Computed properties of Sr3Zr2NbO9 (P-3m1)

This crystal was derived from SrNbO3 (Pm-3m) by replacing 66.7% of the Nb by Zr in an ordered pattern.

The geometry is from PBE (420 eV cutoff) under symmetry constraints. Values from the machine-learned potential SevenNet-l3i5 and r2SCAN follow a separate relaxation.

Computing times, on virtual CPUs of a shared Intel Xeon (Granite Rapids) server
Method | k-points | One run
PBE | 6×6×4 | 28 s on 1 CPU
r2SCAN | 6×6×4 | 43 s on 1 CPU
SevenNet-l3i5 | n/a | 1.1 s on 1 CPU
One run is the wall time to compute the 15-atom cell from scratch, at fixed geometry with those k-points, plus any analysis of its bands, orbitals and charges, which differs between methods.

A machine-learned potential finds that this structure, once disturbed, distorts and gains at least 18 meV per atom.

The crystal is trigonal (P-3m1). Its primitive cell in extended XYZ format, in Å:
15
Lattice="2.9244 4.1357 2.9244 2.9244 4.1357 -2.9244 -5.8458 4.1336 0" pbc="T T T"
O -1.422 8.262 1.435
O 1.463 4.135 -1.462
O 1.426 8.278 -1.435
O 0 2.067 0
O -0.009 6.249 0
O 0.013 10.291 0
O -1.422 8.262 -1.435
O 1.463 4.135 1.462
O 1.426 8.278 1.435
Sr -2.927 6.205 0
Sr 2.925 6.203 0
Sr -2.918 2.063 0
Zr -5.833 4.125 0
Zr -0.012 4.144 0
Nb 0.002 8.27 0

At 0 K, SevenNet-l3i5 finds it unstable, with imaginary vibration at the zone centre (down to 111i cm⁻¹).

Property | Method and value
Formation energy (eV/atom) | PBE gives −3.084, SevenNet-l3i5 gives −3.024, r2SCAN gives −3.373
Volume per atom (Å³) | PBE gives 14.14, SevenNet-l3i5 gives 14.42, r2SCAN gives 13.89

It has no band gap in PBE, and the states at the Fermi level are mainly Nb d and Zr d.